Relaxed structures: SnSiGe2

Films of SnSiGe2 with (010) faces were cut to different thicknesses. Hydrogen caps every broken bond. Indices refer to the conventional cell of the ordered crystal (Pmc21). On the hexagonal axes of the simpler crystal in which Si and Sn aren't told apart, (010) is of the type {10-10}. The in-plane lattice was held at the bulk's, and all atoms relaxed.

The (010) surface of SnSiGe2 (Pmc21), 7.1 Å film, hydrogen-capped, relaxed in r2SCAN:
12
Lattice="6.7779 0 0 0 4.0953 0 0 0 21.0385" pbc="T T F"
H 3.053 0 6.561
H 6.16 0 6.853
Sn 2.538 0 8.204
Ge 6.678 0 8.302
Si 5.937 2.048 9.388
Ge 3.516 2.048 9.464
Ge 0.127 2.048 11.574
Si 2.548 2.048 11.65
Ge 3.289 0 12.736
Sn 5.927 0 12.835
H 2.771 0 14.186
H 6.442 0 14.477

The (010) surface of SnSiGe2 (Pmc21), 7.1 Å film, hydrogen-capped, relaxed in PBEsol:
12
Lattice="6.7515 0 0 0 4.0915 0 0 0 21.0385" pbc="T T F"
H 3.059 0 6.569
H 6.125 0 6.837
Sn 2.527 0 8.214
Ge 6.646 0 8.299
Si 5.915 2.046 9.384
Ge 3.5 2.046 9.472
Ge 0.125 2.046 11.567
Si 2.539 2.046 11.655
Ge 3.27 0 12.739
Sn 5.903 0 12.824
H 2.749 0 14.201
H 6.435 0 14.469

The (010) surface of SnSiGe2 (Pmc21), 14.2 Å film, hydrogen-capped, relaxed in r2SCAN:
20
Lattice="6.7779 0 0 0 4.0953 0 0 0 28.1515" pbc="T T F"
H 3.05 0 6.562
H 6.156 0 6.852
Sn 2.535 0 8.205
Ge 6.675 0 8.302
Si 5.933 2.048 9.388
Ge 3.514 2.048 9.468
Ge 0.125 2.048 11.576
Si 2.547 2.048 11.657
Ge 3.282 0 12.762
Sn 5.926 0 12.857
Sn 2.537 0 15.294
Ge 6.671 0 15.39
Si 5.936 2.048 16.494
Ge 3.514 2.048 16.576
Ge 0.125 2.048 18.684
Si 2.544 2.048 18.764
Ge 3.286 0 19.849
Sn 5.924 0 19.947
H 2.767 0 21.299
H 6.439 0 21.589

The (010) surface of SnSiGe2 (Pmc21), 14.2 Å film, hydrogen-capped, relaxed in PBEsol:
20
Lattice="6.7515 0 0 0 4.0915 0 0 0 28.1515" pbc="T T F"
H 3.057 0 6.578
H 6.12 0 6.848
Sn 2.525 0 8.223
Ge 6.644 0 8.31
Si 5.913 2.046 9.394
Ge 3.5 2.046 9.483
Ge 0.125 2.046 11.579
Si 2.539 2.046 11.669
Ge 3.265 0 12.768
Sn 5.902 0 12.856
Sn 2.526 0 15.296
Ge 6.641 0 15.383
Si 5.914 2.046 16.483
Ge 3.501 2.046 16.572
Ge 0.124 2.046 18.669
Si 2.537 2.046 18.758
Ge 3.268 0 19.842
Sn 5.9 0 19.928
H 2.744 0 21.304
H 6.433 0 21.574

The (010) surface of SnSiGe2 (Pmc21), 21.3 Å film, hydrogen-capped, relaxed in r2SCAN:
28
Lattice="6.7779 0 0 0 4.0953 0 0 0 35.2646" pbc="T T F"
H 3.05 0 6.563
H 6.155 0 6.851
Sn 2.533 0 8.205
Ge 6.673 0 8.302
Si 5.932 2.048 9.387
Ge 3.512 2.048 9.468
Ge 0.124 2.048 11.576
Si 2.545 2.048 11.658
Ge 3.28 0 12.763
Sn 5.924 0 12.857
Sn 2.535 0 15.297
Ge 6.67 0 15.391
Si 5.934 2.048 16.494
Ge 3.514 2.048 16.579
Ge 0.125 2.048 18.686
Si 2.545 2.048 18.771
Ge 3.281 0 19.874
Sn 5.924 0 19.968
Sn 2.535 0 22.408
Ge 6.669 0 22.502
Si 5.934 2.048 23.607
Ge 3.513 2.048 23.689
Ge 0.123 2.048 25.797
Si 2.543 2.048 25.877
Ge 3.284 0 26.963
Sn 5.922 0 27.059
H 2.766 0 28.413
H 6.438 0 28.702

The (010) surface of SnSiGe2 (Pmc21), 21.3 Å film, hydrogen-capped, relaxed in PBEsol:
28
Lattice="6.7515 0 0 0 4.0915 0 0 0 35.2646" pbc="T T F"
H 3.056 0 6.588
H 6.119 0 6.857
Sn 2.523 0 8.233
Ge 6.643 0 8.319
Si 5.912 2.046 9.403
Ge 3.499 2.046 9.492
Ge 0.124 2.046 11.589
Si 2.537 2.046 11.678
Ge 3.263 0 12.778
Sn 5.9 0 12.865
Sn 2.524 0 15.307
Ge 6.64 0 15.395
Si 5.913 2.046 16.492
Ge 3.501 2.046 16.584
Ge 0.126 2.046 18.681
Si 2.537 2.046 18.772
Ge 3.264 0 19.87
Sn 5.9 0 19.957
Sn 2.524 0 22.399
Ge 6.639 0 22.486
Si 5.913 2.046 23.586
Ge 3.5 2.046 23.676
Ge 0.123 2.046 25.773
Si 2.536 2.046 25.861
Ge 3.267 0 26.946
Sn 5.899 0 27.032
H 2.743 0 28.408
H 6.432 0 28.677
